Crystal record: BaSrZn4In2Ga2 (Amm2)

BaSrZn4In2Ga2 was derived from BaMg2InGa (I4mm) by replacing 50% of the Ba by Sr in an ordered pattern, then replacing Mg by Zn.

Structure relaxed by r2SCAN in a DFT program. Relaxed separately: PBEsol and the machine-learned potential PET-OMat-S.

Computing times, on virtual CPUs of a shared AMD EPYC server
Method | k-points | One run
r2SCAN | 5×5×5 | 99 s on 1 CPU
PBEsol | 5×5×5 | 58 s on 1 CPU
r2SCAN+rVV10+SOC | 5×5×5 | 2.1 min on 2 CPUs
HISS | 5×5×5 | 79 s on 6 CPUs
PET-OMat-S | n/a | under 1 s on 1 CPU
One run is the wall time to compute the 10-atom cell from scratch, at fixed geometry with those k-points, plus any analysis of its bands, orbitals and charges, which differs between methods.

The density of states is a broadened average over interpolated bands, and can be 20% or more from the value at the Fermi level itself.

data_BaSrZn4In2Ga2
_symmetry_space_group_name_H-M 'Amm2'
_symmetry_Int_Tables_number 38
_cell_length_a 6.426
_cell_length_b 6.389
_cell_length_c 11.2
_cell_angle_alpha 90
_cell_angle_beta 90
_cell_angle_gamma 90
loop_
_atom_site_label
_atom_site_fract_x
_atom_site_fract_y
_atom_site_fract_z
Zn1 0.2434 0.2429 0.2379
Ga1 0 0 0.6267
Ga2 0.5 0 0.1234
In1 0.5 0 0.8715
In2 0 0 0.3811
Sr1 0 0 0.0016
Ba1 0.5 0 0.5033

Property | Method and value
Formation energy (eV/atom) | r2SCAN gives −0.371, PBEsol gives −0.318, PET-OMat-S gives −0.311
Volume per atom (Å³) | r2SCAN gives 22.99, PBEsol gives 22.30, PET-OMat-S gives 23.89
Bulk modulus (GPa) | PBEsol gives 53, PET-OMat-S gives 43
Density of states at E_F (states/eV per atom) | r2SCAN gives 0.35, PBEsol gives 0.38
Highest phonon at Γ (cm⁻¹) | r2SCAN gives 184, PBEsol gives 191, PET-OMat-S gives 178

It has no band gap in r2SCAN. It has none in HISS either. With 7×6×7 k-points in place of 5×5×5, r2SCAN gives a density of states at E_F of 0.39 states/eV per atom.

At 0 K, r2SCAN finds no imaginary vibration at the zone centre.